Relaxed structures: Mo2Si5C7

Biaxial strain was applied to Mo2Si5C7 in the (0001) plane. Positive strain is tensile. Indices refer to the conventional cell of the ordered crystal (R3m). The atoms and the rest of the lattice relaxed, so that the only stress is the imposed one.

Mo2Si5C7 (R3m), +1% biaxial strain in the (0001) plane, relaxed in PBEsol (VASP):
{"group": "R3m", "cell": {"a": 3.122, "c": 55.367}, "sites": [["C", "3a", 0, 0, 0.1558], ["C", "3a", 0, 0, 0.2536], ["C", "3a", 0, 0, 0.3896], ["C", "3a", 0, 0, 0.5417], ["C", "3a", 0, 0, 0.6777], ["C", "3a", 0, 0, 0.7683], ["C", "3a", 0, 0, 0.9657], ["Mo", "3a", 0, 0, 0.1915], ["Mo", "3a", 0, 0, 0.8061], ["Si", "3a", 0, 0, 0], ["Si", "3a", 0, 0, 0.288], ["Si", "3a", 0, 0, 0.4242], ["Si", "3a", 0, 0, 0.5758], ["Si", "3a", 0, 0, 0.712]]}

Mo2Si5C7 (R3m), +2% biaxial strain in the (0001) plane, relaxed in PBEsol (VASP):
{"group": "R3m", "cell": {"a": 3.153, "c": 55.078}, "sites": [["C", "3a", 0, 0, 0.1558], ["C", "3a", 0, 0, 0.2533], ["C", "3a", 0, 0, 0.3897], ["C", "3a", 0, 0, 0.5412], ["C", "3a", 0, 0, 0.6776], ["C", "3a", 0, 0, 0.7685], ["C", "3a", 0, 0, 0.9655], ["Mo", "3a", 0, 0, 0.1915], ["Mo", "3a", 0, 0, 0.8065], ["Si", "3a", 0, 0, 0.0001], ["Si", "3a", 0, 0, 0.2879], ["Si", "3a", 0, 0, 0.4245], ["Si", "3a", 0, 0, 0.5755], ["Si", "3a", 0, 0, 0.7122]]}

Mo2Si5C7 (R3m), +3% biaxial strain in the (0001) plane, relaxed in PBEsol (VASP):
{"group": "R3m", "cell": {"a": 3.184, "c": 54.801}, "sites": [["C", "3a", 0, 0, 0.0346], ["C", "3a", 0, 0, 0.2313], ["C", "3a", 0, 0, 0.3224], ["C", "3a", 0, 0, 0.4592], ["C", "3a", 0, 0, 0.6102], ["C", "3a", 0, 0, 0.747], ["C", "3a", 0, 0, 0.8443], ["Mo", "3a", 0, 0, 0.1931], ["Mo", "3a", 0, 0, 0.8084], ["Si", "3a", 0, 0, 0.2876], ["Si", "3a", 0, 0, 0.4247], ["Si", "3a", 0, 0, 0.5752], ["Si", "3a", 0, 0, 0.7122], ["Si", "3a", 0, 0, 0.9999]]}

Mo2Si5C7 (R3m), +3% biaxial strain in the (0001) plane, other dimensions held, relaxed in PBEsol (VASP):
{"group": "R3m", "cell": {"a": 3.184, "c": 55.645}, "sites": [["C", "3a", 0, 0, 0.0345], ["C", "3a", 0, 0, 0.2312], ["C", "3a", 0, 0, 0.3223], ["C", "3a", 0, 0, 0.459], ["C", "3a", 0, 0, 0.6102], ["C", "3a", 0, 0, 0.7469], ["C", "3a", 0, 0, 0.8442], ["Mo", "3a", 0, 0, 0.1932], ["Mo", "3a", 0, 0, 0.8085], ["Si", "3a", 0, 0, 0.2877], ["Si", "3a", 0, 0, 0.4247], ["Si", "3a", 0, 0, 0.5754], ["Si", "3a", 0, 0, 0.7122], ["Si", "3a", 0, 0, 0]]}
